Relaxed structures: Al2NP

In Al2NP, one P atom in 9 was replaced by Si or Ge. All runs used one cell of 36 atoms, in which the atoms and the lattice relaxed.

Si substituting for P in Al2NP (P3m1), 1 in 9, spin-polarized, relaxed in r2SCAN (VASP):
{"group": "R3m", "cell": {"a": 10.334, "c": 17.466}, "sites": [["Al", "3a", 0, 0, 0.0733], ["Al", "3a", 0, 0, 0.4018], ["Al", "3a", 0, 0, 0.7356], ["Al", "9b", 0.2211, 0.4422, 0.8747], ["Al", "9b", 0.2213, 0.1106, 0.8695], ["Al", "9b", 0.2222, 0.1111, 0.5395], ["Al", "18c", 0.001, 0.3338, 0.7351], ["N", "9b", 0.2206, 0.4411, 0.7665], ["N", "9b", 0.221, 0.4421, 0.4282], ["N", "9b", 0.2219, 0.4438, 0.0974], ["P", "3a", 0, 0, 0.2661], ["P", "3a", 0, 0, 0.5992], ["P", "18c", 0.0024, 0.3338, 0.5997], ["Si", "3a", 0, 0, 0.9373]]}

Ge substituting for P in Al2NP (P3m1), 1 in 9, spin-polarized, relaxed in r2SCAN (VASP):
{"group": "R3m", "cell": {"a": 10.345, "c": 17.462}, "sites": [["Al", "3a", 0, 0, 0.0683], ["Al", "3a", 0, 0, 0.4023], ["Al", "3a", 0, 0, 0.7407], ["Al", "9b", 0.221, 0.442, 0.5414], ["Al", "9b", 0.2219, 0.4439, 0.203], ["Al", "9b", 0.222, 0.111, 0.206], ["Al", "18c", 0.001, 0.3338, 0.4017], ["Ge", "3a", 0, 0, 0.6048], ["N", "9b", 0.2206, 0.4412, 0.4332], ["N", "9b", 0.221, 0.4421, 0.095], ["N", "9b", 0.2219, 0.4439, 0.7639], ["P", "3a", 0, 0, 0.2658], ["P", "3a", 0, 0, 0.9324], ["P", "18c", 0.0019, 0.3333, 0.2663]]}
